Relaxed structures: HgGa2Se2

In HgGa2Se2, every Hg atom was replaced by Zn or Cd. Each began in the structure of HgGa2Se2, and the atoms and the lattice relaxed within its symmetry.

HgGa2Se2 (R-3m), relaxed in LDA (CP2K):
{"group": "R-3m", "cell": {"a": 3.707, "c": 31.497}, "sites": [["Ga", "6c", 0, 0, 0.4618], ["Hg", "3a", 0, 0, 0], ["Se", "6c", 0, 0, 0.2422]]}

ZnGa2Se2 (R-3m), unstable to distortion according to a learned potential, relaxed in r2SCAN (our DFT code):
{"group": "R-3m", "cell": {"a": 3.758, "c": 33.371}, "sites": [["Ga", "6c", 0, 0, 0.4635], ["Se", "6c", 0, 0, 0.238], ["Zn", "3a", 0, 0, 0]]}

ZnGa2Se2 (started in R-3m), unstable to distortion according to a learned potential, relaxed in PBEsol0 (our DFT code):
{"group": "C2/m", "cell": {"a": 6.421, "b": 3.708, "c": 11.147, "beta": 101.15}, "sites": [["Ga", "4i", 0.0373, 0.5, 0.6109], ["Se", "4i", 0.2398, 0, 0.7177], ["Zn", "2a", 0, 0, 0]]}

ZnGa2Se2 (started in R-3m), unstable to distortion according to a learned potential, relaxed in HSE06 (our DFT code) (doubtful: it relaxed to a cell whose proportions differ from the given one's by over 8%):
{"group": "C2/m", "cell": {"a": 6.516, "b": 3.763, "c": 11.836, "beta": 100.67}, "sites": [["Ga", "4i", 0.0352, 0.5, 0.6053], ["Se", "4i", 0.2355, 0, 0.7052], ["Zn", "2a", 0, 0, 0]]}

ZnGa2Se2 (R-3m), unstable to distortion according to a learned potential, relaxed in LDA (CP2K):
{"group": "R-3m", "cell": {"a": 3.712, "c": 30.358}, "sites": [["Ga", "6c", 0, 0, 0.4604], ["Se", "6c", 0, 0, 0.2453], ["Zn", "3a", 0, 0, 0]]}

CdGa2Se2 (started in R-3m), relaxed in r2SCAN (our DFT code):
{"group": "C2/m", "cell": {"a": 6.496, "b": 3.75, "c": 11.498, "beta": 100.82}, "sites": [["Cd", "2a", 0, 0, 0], ["Ga", "4i", 0.0357, 0.5, 0.6077], ["Se", "4i", 0.2368, 0, 0.7113]]}

CdGa2Se2 (R-3m), relaxed in MS-PBEl (VASP) (doubtful: it relaxed to a cell whose proportions differ from the given one's by over 8%):
{"group": "R-3m", "cell": {"a": 3.775, "c": 36.024}, "sites": [["Cd", "3a", 0, 0, 0], ["Ga", "6c", 0, 0, 0.4659], ["Se", "6c", 0, 0, 0.2333]]}

CdGa2Se2 (started in R-3m), relaxed in PBEsol0 (our DFT code):
{"group": "C2/m", "cell": {"a": 6.41, "b": 3.701, "c": 11.376, "beta": 100.89}, "sites": [["Cd", "2a", 0, 0, 0], ["Ga", "4i", 0.0365, 0.5, 0.6086], ["Se", "4i", 0.2383, 0, 0.7136]]}

CdGa2Se2 (started in R-3m), relaxed in HSE06 (our DFT code):
{"group": "C2/m", "cell": {"a": 6.511, "b": 3.759, "c": 11.983, "beta": 100.42}, "sites": [["Cd", "2a", 0, 0, 0], ["Ga", "4i", 0.0347, 0.5, 0.604], ["Se", "4i", 0.2343, 0, 0.7028]]}

CdGa2Se2 (R-3m), relaxed in LDA (CP2K):
{"group": "R-3m", "cell": {"a": 3.694, "c": 31.869}, "sites": [["Cd", "3a", 0, 0, 0], ["Ga", "6c", 0, 0, 0.4623], ["Se", "6c", 0, 0, 0.2418]]}

ZnGa2Se2 (C2/m), held on the lattice of HgGa2Se2, relaxed in PBEsol (our DFT code):
{"group": "C2/m", "cell": {"a": 6.468, "b": 3.735, "c": 11.095, "beta": 101.25}, "sites": [["Ga", "4i", 0.0374, 0.5, 0.6118], ["Se", "4i", 0.2406, 0, 0.721], ["Zn", "2a", 0, 0, 0]]}

ZnGa2Se2 (C2/m), held on the lattice of HgGa2Se2, relaxed in r2SCAN (our DFT code):
{"group": "C2/m", "cell": {"a": 6.523, "b": 3.766, "c": 11.471, "beta": 100.94}, "sites": [["Ga", "4i", 0.0361, 0.5, 0.6081], ["Se", "4i", 0.2371, 0, 0.7111], ["Zn", "2a", 0, 0, 0]]}

ZnGa2Se2 (C2/m), held on the lattice of HgGa2Se2, relaxed in LDA (CP2K):
{"group": "C2/m", "cell": {"a": 6.421, "b": 3.708, "c": 10.72, "beta": 101.56}, "sites": [["Ga", "4i", 0.0385, 0.5, 0.6148], ["Se", "4i", 0.2429, 0, 0.7279], ["Zn", "2a", 0, 0, 0]]}
